Hf6CoIn2 (P-62m)

Hf6CoIn2 was built from Zr6CoIn2 (P-62m) by replacing Zr by Hf.

We optimised the atoms and lattice with plane-wave r2SCAN in VASP, keeping the symmetry. We then ran MS2 (VASP) on the result. For comparison we relaxed it with PBEsol (VASP) and the machine-learned potential PET-OMat-S.

Computing times, on virtual CPUs of a shared AMD EPYC server
Method | k-points | One run
r2SCAN (VASP) | 5×5×10 | not given
r2SCAN (GPAW) | 5×5×10 | 4.8 min on 8 CPUs
PBEsol (VASP) | 5×5×10 | not given
MS2 (VASP) | 5×5×10 | not given
PET-OMat-S | n/a | under 1 s on 1 CPU
PBEsol+DMFT (w2dynamics) | 10×6×6 | not given
One run is the wall time to compute the 9-atom cell from scratch, at fixed geometry with those k-points, plus any analysis of its bands, orbitals and charges, which differs between methods. DMFT's k-points and times are for primitive cells, which can have fewer atoms, and one run covers its bands and all the iterations of its loop.

The properties listed below are for a state with no moment on Co. The density of states is a broadened average over interpolated bands, and can be 20% or more from the value at the Fermi level itself.

The crystal is hexagonal (P-62m). Its primitive cell in JSON:
{"lattice_angstrom": [[7.9989, 0.0, 0.0], [-3.9995, 6.9273, 0.0], [0.0, 0.0, 3.3512]], "species": ["Co", "Hf", "Hf", "Hf", "Hf", "Hf", "Hf", "In", "In"], "fractional": [[0.0, 0.0, 0.0], [0.3864, 0.0, 0.0], [0.6136, 0.6136, 0.0], [0.0, 0.3864, 0.0], [0.7604, 0.0, 0.5], [0.2396, 0.2396, 0.5], [0.0, 0.7604, 0.5], [0.3333, 0.6667, 0.5], [0.6667, 0.3333, 0.5]]}

Property | r2SCAN | PBEsol | PET-OMat-S | MS2
Formation energy (eV/atom) | −0.254 | −0.253 | −0.222 | n/a
Volume per atom (Å³) | 20.63 | 20.13 | 20.91 | n/a
Bulk modulus (GPa) | n/a | n/a | 103 | n/a
Density of states within 0.4 eV of E_F (states/eV per atom) | 0.92 | 1.01 | n/a | 1.02

It has no band gap in r2SCAN, and the states at the Fermi level are mainly Hf d. Dynamical mean-field theory (PBEsol+DMFT in w2dynamics; U = 7.3 eV and J = 0.88 eV on Co d) describes the paramagnet at 600 K. Such results depend on U and J. The paramagnet is a Fermi liquid. It has a mass enhancement of 1.0 and no large unscreened d moment.

At 0 K, PET-OMat-S finds a vibration that is very soft or unstable.